Relaxed structures: ThNi2Si2

In ThNi2Si2, every Ni atom was replaced by Mn, Cu or Pt. Each began in the structure of ThNi2Si2, and the atoms and the lattice relaxed within its symmetry.

ThNi2Si2 (I4/mmm), relaxed in PBEsol:
{"group": "I4/mmm", "cell": {"a": 4.051, "c": 9.432}, "sites": [["Ni", "4d", 0, 0.5, 0.25], ["Si", "4e", 0, 0, 0.3694], ["Th", "2a", 0, 0, 0]]}

ThNi2Si2 (I4/mmm), relaxed in r2SCAN:
{"group": "I4/mmm", "cell": {"a": 4.076, "c": 9.491}, "sites": [["Ni", "4d", 0, 0.5, 0.25], ["Si", "4e", 0, 0, 0.3688], ["Th", "2a", 0, 0, 0]]}

ThMn2Si2 (I4/mmm), spin-polarized, not the ground state, relaxed in PBEsol:
{"group": "I4/mmm", "cell": {"a": 3.948, "c": 10.273}, "sites": [["Mn", "4d", 0, 0.5, 0.25], ["Si", "4e", 0, 0, 0.3751], ["Th", "2a", 0, 0, 0]]}

ThCu2Si2 (I4/mmm), relaxed in PBEsol:
{"group": "I4/mmm", "cell": {"a": 4.082, "c": 9.701}, "sites": [["Cu", "4d", 0, 0.5, 0.25], ["Si", "4e", 0, 0, 0.3772], ["Th", "2a", 0, 0, 0]]}

ThPt2Si2 (I4/mmm), relaxed in PBEsol:
{"group": "I4/mmm", "cell": {"a": 4.216, "c": 9.906}, "sites": [["Pt", "4d", 0, 0.5, 0.25], ["Si", "4e", 0, 0, 0.3807], ["Th", "2a", 0, 0, 0]]}

ThPt2Si2 (I4/mmm), held on the lattice of ThNi2Si2, relaxed in PBEsol:
{"group": "I4/mmm", "cell": {"a": 4.051, "c": 9.432}, "sites": [["Pt", "4d", 0, 0.5, 0.25], ["Si", "4e", 0, 0, 0.3834], ["Th", "2a", 0, 0, 0]]}
